Relaxed structures: CsI

Biaxial strain was applied to CsI in the (110) plane. Positive strain is tensile. The atoms and the rest of the lattice relaxed, so that the only stress is the imposed one.

CsI (Pm-3m), -1.2% biaxial strain in the (110) plane, relaxed in PBE (VASP):
{"group": "Cmmm", "cell": {"a": 6.525, "b": 6.665, "c": 4.614}, "sites": [["Cs", "2a", 0, 0, 0], ["I", "2c", 0, 0.5, 0.5]]}

CsI (Pm-3m), -1.2% biaxial strain in the (110) plane, relaxed in SCAN (VASP):
{"group": "Cmmm", "cell": {"a": 6.423, "b": 6.553, "c": 4.542}, "sites": [["Cs", "2a", 0, 0, 0], ["I", "2c", 0, 0.5, 0.5]]}

CsI (Pm-3m), -1.2% biaxial strain in the (110) plane, relaxed in PBEsol (CP2K):
{"group": "Cmmm", "cell": {"a": 6.372, "b": 6.501, "c": 4.506}, "sites": [["Cs", "2a", 0, 0, 0], ["I", "2c", 0, 0.5, 0.5]]}

CsI (Pm-3m), -2.4% biaxial strain in the (110) plane, relaxed in PBE (VASP):
{"group": "Cmmm", "cell": {"a": 6.446, "b": 6.726, "c": 4.558}, "sites": [["Cs", "2a", 0, 0, 0], ["I", "2c", 0, 0.5, 0.5]]}

CsI (Pm-3m), -2.4% biaxial strain in the (110) plane, relaxed in SCAN (VASP):
{"group": "Cmmm", "cell": {"a": 6.345, "b": 6.601, "c": 4.487}, "sites": [["Cs", "2a", 0, 0, 0], ["I", "2c", 0, 0.5, 0.5]]}

CsI (Pm-3m), -2.4% biaxial strain in the (110) plane, relaxed in PBEsol (CP2K):
{"group": "Cmmm", "cell": {"a": 6.295, "b": 6.554, "c": 4.451}, "sites": [["Cs", "2a", 0, 0, 0], ["I", "2c", 0, 0.5, 0.5]]}

CsI (Pm-3m), -3.6% biaxial strain in the (110) plane, relaxed in PBE (VASP):
{"group": "Cmmm", "cell": {"a": 6.367, "b": 6.787, "c": 4.502}, "sites": [["Cs", "2a", 0, 0, 0], ["I", "2c", 0, 0.5, 0.5]]}

CsI (Pm-3m), -3.6% biaxial strain in the (110) plane, relaxed in PBEsol (Quantum ESPRESSO):
{"group": "Cmmm", "cell": {"a": 6.138, "b": 6.519, "c": 4.34}, "sites": [["Cs", "2a", 0, 0, 0], ["I", "2c", 0, 0.5, 0.5]]}

CsI (Pm-3m), -3.6% biaxial strain in the (110) plane, relaxed in SCAN (VASP):
{"group": "Cmmm", "cell": {"a": 6.267, "b": 6.651, "c": 4.431}, "sites": [["Cs", "2a", 0, 0, 0], ["I", "2c", 0, 0.5, 0.5]]}

CsI (Pm-3m), -3.6% biaxial strain in the (110) plane, other dimensions held, relaxed in PBE (VASP):
{"group": "Cmmm", "cell": {"a": 6.367, "b": 6.604, "c": 4.502}, "sites": [["Cs", "2a", 0, 0, 0], ["I", "2c", 0, 0.5, 0.5]]}

CsI (Pm-3m), -3.6% biaxial strain in the (110) plane, other dimensions held, relaxed in SCAN (VASP):
{"group": "Cmmm", "cell": {"a": 6.267, "b": 6.501, "c": 4.431}, "sites": [["Cs", "2a", 0, 0, 0], ["I", "2c", 0, 0.5, 0.5]]}

CsI (Pm-3m), -3.6% biaxial strain in the (110) plane, other dimensions held, relaxed in PBEsol (CP2K):
{"group": "Cmmm", "cell": {"a": 6.218, "b": 6.45, "c": 4.397}, "sites": [["Cs", "2a", 0, 0, 0], ["I", "2c", 0, 0.5, 0.5]]}
